Relaxed structures: RuSn

One point defect at a time was put into RuSn: Ru vacancy; Sn vacancy; H interstitial. The perfect cell has 32 atoms. Its lattice was held, and the atoms relaxed.

A neutral Ru vacancy in RuSn (Pm-3m), 32-atom cell, relaxed in r2SCAN:
{"group": "Fm-3m", "cell": {"a": 12.826}, "sites": [["Ru", "4b", 0, 0, 0.5], ["Ru", "8c", 0.25, 0.25, 0.25], ["Ru", "24d", 0, 0.25, 0.25], ["Ru", "24e", 0, 0, 0.2511], ["Sn", "32f", 0.1221, 0.1221, 0.1221], ["Sn", "32f", 0.1253, 0.1253, 0.3747]]}

A neutral Ru vacancy in RuSn (Pm-3m), 32-atom cell, relaxed in PBEsol:
{"group": "Fm-3m", "cell": {"a": 12.789}, "sites": [["Ru", "4b", 0, 0, 0.5], ["Ru", "8c", 0.25, 0.25, 0.25], ["Ru", "24d", 0, 0.25, 0.25], ["Ru", "24e", 0, 0, 0.2513], ["Sn", "32f", 0.1223, 0.1223, 0.1223], ["Sn", "32f", 0.1254, 0.1254, 0.3746]]}

A neutral Sn vacancy in RuSn (Pm-3m), 32-atom cell, spin-polarized, relaxed in r2SCAN:
{"group": "Fm-3m", "cell": {"a": 12.826}, "sites": [["Ru", "32f", 0.1239, 0.1239, 0.3761], ["Ru", "32f", 0.1284, 0.1284, 0.1284], ["Sn", "4b", 0, 0, 0.5], ["Sn", "8c", 0.25, 0.25, 0.25], ["Sn", "24d", 0, 0.25, 0.25], ["Sn", "24e", 0, 0, 0.24]]}

A neutral Sn vacancy in RuSn (Pm-3m), 32-atom cell, spin-polarized, relaxed in PBEsol:
{"group": "Fm-3m", "cell": {"a": 12.789}, "sites": [["Ru", "32f", 0.1237, 0.1237, 0.3763], ["Ru", "32f", 0.1282, 0.1282, 0.1282], ["Sn", "4b", 0, 0, 0.5], ["Sn", "8c", 0.25, 0.25, 0.25], ["Sn", "24d", 0, 0.25, 0.25], ["Sn", "24e", 0, 0, 0.2402]]}

A neutral H interstitial in RuSn (Pm-3m), 32-atom cell, spin-polarized, relaxed in r2SCAN:
{"group": "Fmm2", "cell": {"a": 12.826, "b": 12.826, "c": 12.826}, "sites": [["H", "4a", 0, 0, 0.8769], ["Ru", "8d", 0.1223, 0, 0.3769], ["Ru", "8d", 0.1249, 0, 0.1254], ["Ru", "8d", 0.1249, 0, 0.6283], ["Ru", "8d", 0.1327, 0, 0.8769], ["Ru", "16e", 0.1249, 0.2485, 0.8769], ["Ru", "16e", 0.1258, 0.25, 0.6269], ["Sn", "8c", 0, 0.1247, 0.5016], ["Sn", "8c", 0, 0.1247, 0.2522], ["Sn", "8c", 0, 0.1276, 0.7493], ["Sn", "8c", 0, 0.1276, 0.0045], ["Sn", "16e", 0.2486, 0.1251, 0.2518], ["Sn", "16e", 0.2486, 0.1251, 0.502]]}

A neutral H interstitial in RuSn (Pm-3m), 32-atom cell, spin-polarized, relaxed in PBEsol (doubtful):
{"group": "Fmm2", "cell": {"a": 12.789, "b": 12.789, "c": 12.789}, "sites": [["H", "4a", 0, 0, 0.8767], ["Ru", "8d", 0.1226, 0, 0.3769], ["Ru", "8d", 0.1249, 0, 0.6283], ["Ru", "8d", 0.1249, 0, 0.1255], ["Ru", "8d", 0.1332, 0, 0.8769], ["Ru", "16e", 0.1249, 0.2486, 0.8769], ["Ru", "16e", 0.1257, 0.25, 0.1269], ["Sn", "8c", 0, 0.1247, 0.2522], ["Sn", "8c", 0, 0.1247, 0.5016], ["Sn", "8c", 0, 0.1274, 0.0043], ["Sn", "8c", 0, 0.1274, 0.7495], ["Sn", "16e", 0.2486, 0.1252, 0.5021], ["Sn", "16e", 0.2486, 0.1252, 0.2517]]}
